Crystal record: Fe2Cu3Ge (P63/mmc)

This crystal was built from Mn2Cu3Ge (P63/mmc) by replacing Mn by Fe.

How was it computed?
We optimised the atoms and lattice with plane-wave r2SCAN in VASP, keeping the symmetry. For comparison we relaxed it with PBEsol (VASP) and the machine-learned potential SevenNet-0.

Computing times, on virtual CPUs of a shared Intel Xeon server
Method | k-points | One run
r2SCAN (VASP) | 8×8×5 | not given
PBEsol (VASP) | 8×8×5 | not given
MS2 (VASP) | 8×8×5 | not given
OFR2 (VASP) | 8×8×5 | not given
SevenNet-0 | n/a | under 1 s on 1 CPU
PBEsol+DMFT (w2dynamics) | 8×8×4 | 7.7 min on 8 CPUs
One run is the wall time to compute the 12-atom cell from scratch, at fixed geometry with those k-points, plus any analysis of its bands, orbitals and charges, which differs between methods. DMFT's k-points and times are for primitive cells, which can have fewer atoms, and one run covers its bands and all the iterations of its loop.

r2SCAN tends to overstate a metal's moments. Optical values are for the mean permittivity over polarisations, from direct transitions, broadened by 0.1 eV or more, and lack excitons, local fields and phonons. They have a k-mesh of their own (12×12×8), which can leave them a few per cent off. Free electrons have Gaussian fillings of 0.2 eV here, and an assumed damping of 0.1 eV. In tests on known metals, the reflectance of orange or red light was typically 5 points off, but up to 30 in coloured ones such as copper and gold. Bulk Fe2Cu3Ge was computed with parallel spins. At its relaxed geometry under PBEsol, one antiparallel start ends about 325 meV per magnetic atom higher, and no other order was tried.

Where are the atoms?
data_Fe2Cu3Ge
_symmetry_space_group_name_H-M 'P63/mmc'
_symmetry_Int_Tables_number 194
_cell_length_a 4.761
_cell_length_b 4.761
_cell_length_c 7.624
_cell_angle_alpha 90
_cell_angle_beta 90
_cell_angle_gamma 120
loop_
_atom_site_label
_atom_site_fract_x
_atom_site_fract_y
_atom_site_fract_z
Fe1 0.3333 0.6667 0.0643
Cu1 0.3434 0.1717 0.25
Ge1 0 0 0

What does the calculation predict?
Formation energy (eV/atom): r2SCAN gives 0.150, PBEsol gives 0.148, SevenNet-0 gives 0.149
Spin moment per atom (μB): r2SCAN gives 0.94, PBEsol gives 0.83
Volume per atom (Å³): r2SCAN gives 12.47, PBEsol gives 12.08, SevenNet-0 gives 12.54
Reflectance at 589 nm (%): r2SCAN gives 61.1, PBEsol gives 60.0

It has no band gap in r2SCAN, and the states at the Fermi level are mainly Fe d. Dynamical mean-field theory (PBEsol+DMFT in w2dynamics; U = 6.6 eV and J = 0.82 eV on Fe d) describes the paramagnet at 600 K. Such results depend on U and J. The paramagnet is a metal whose carriers scatter strongly off the large moments of Fe, so no mass enhancement is given. It has unscreened d moments of up to 2.4 μB.

What is known of its stability?
At 0 K, SevenNet-0 finds it unstable, with imaginary vibration at the zone centre (down to 70i cm⁻¹). In r2SCAN it is unstable against its elements.